Relaxed structures: Sb

In pure Sb, a fraction x of the Sb atoms was replaced by Ge. Every composition used one cell of 8 atoms, and the atoms and the lattice relaxed.

Sb (R-3m), relaxed in MS0 (VASP):
{"group": "R-3m", "cell": {"a": 4.331, "c": 11.005}, "sites": [["Sb", "6c", 0, 0, 0.237]]}

Sb (R-3m), relaxed in HSEsol (our DFT code):
{"group": "R-3m", "cell": {"a": 4.293, "c": 11.135}, "sites": [["Sb", "6c", 0, 0, 0.2337]]}

Sb (R-3m), relaxed in vdW-DF (SIESTA):
{"group": "R-3m", "cell": {"a": 4.425, "c": 12.736}, "sites": [["Sb", "6c", 0, 0, 0.2277]]}

GeSb3 (R-3m), relaxed in MS0 (VASP) (doubtful: it relaxed to a cell whose proportions differ from the given one's by over 8%):
{"group": "R-3m", "cell": {"a": 8.436, "c": 10.363}, "sites": [["Ge", "6c", 0, 0, 0.2432], ["Sb", "18h", 0.0046, 0.5023, 0.2545]]}

GeSb3 (R-3m), relaxed in HSEsol (our DFT code):
{"group": "R-3m", "cell": {"a": 8.193, "c": 11.404}, "sites": [["Ge", "6c", 0, 0, 0.2658], ["Sb", "18h", 0.0127, 0.5063, 0.2718]]}

Ge5Sb3 (Pm-3m), unstable to distortion according to a learned potential, relaxed in LAK (VASP):
{"group": "Pm-3m", "cell": {"a": 5.808}, "sites": [["Ge", "1a", 0, 0, 0], ["Ge", "1b", 0.5, 0.5, 0.5], ["Ge", "3d", 0, 0, 0.5], ["Sb", "3c", 0, 0.5, 0.5]]}

Ge5Sb3 (Pm-3m), unstable to distortion according to a learned potential, relaxed in MS0 (VASP):
{"group": "Pm-3m", "cell": {"a": 5.656}, "sites": [["Ge", "1a", 0, 0, 0], ["Ge", "1b", 0.5, 0.5, 0.5], ["Ge", "3d", 0, 0, 0.5], ["Sb", "3c", 0, 0.5, 0.5]]}

Ge5Sb3 (Pm-3m), unstable to distortion according to a learned potential, relaxed in HSEsol (our DFT code):
{"group": "Pm-3m", "cell": {"a": 5.629}, "sites": [["Ge", "1a", 0, 0, 0], ["Ge", "1b", 0.5, 0.5, 0.5], ["Ge", "3d", 0, 0, 0.5], ["Sb", "3c", 0, 0.5, 0.5]]}

Ge5Sb3 (Pm-3m), unstable to distortion according to a learned potential, relaxed in vdW-DF (SIESTA):
{"group": "Pm-3m", "cell": {"a": 5.931}, "sites": [["Ge", "1a", 0, 0, 0], ["Ge", "1b", 0.5, 0.5, 0.5], ["Ge", "3d", 0, 0, 0.5], ["Sb", "3c", 0, 0.5, 0.5]]}

Ge7Sb (R3m), unstable to distortion according to a learned potential, relaxed in HSEsol (our DFT code):
{"group": "R3m", "cell": {"a": 7.551, "c": 9.638}, "sites": [["Ge", "3a", 0, 0, 0.7244], ["Ge", "9b", 0.0227, 0.5114, 0.757], ["Ge", "9b", 0.1756, 0.3511, 0.5743], ["Sb", "3a", 0, 0, 0.2816]]}

Ge7Sb (R3m), unstable to distortion according to a learned potential, relaxed in HSE06 (our DFT code):
{"group": "R3m", "cell": {"a": 7.813, "c": 9.282}, "sites": [["Ge", "3a", 0, 0, 0.7436], ["Ge", "9b", 0.0047, 0.5024, 0.7511], ["Ge", "9b", 0.1684, 0.3368, 0.5822], ["Sb", "3a", 0, 0, 0.2565]]}

Ge (R-3m), relaxed in LAK (VASP):
{"group": "R-3m", "cell": {"a": 3.805, "c": 4.875}, "sites": [["Ge", "3b", 0, 0, 0.5]]}

Ge (R-3m), relaxed in vdW-DF (SIESTA):
{"group": "R-3m", "cell": {"a": 3.925, "c": 5.042}, "sites": [["Ge", "3b", 0, 0, 0.5]]}
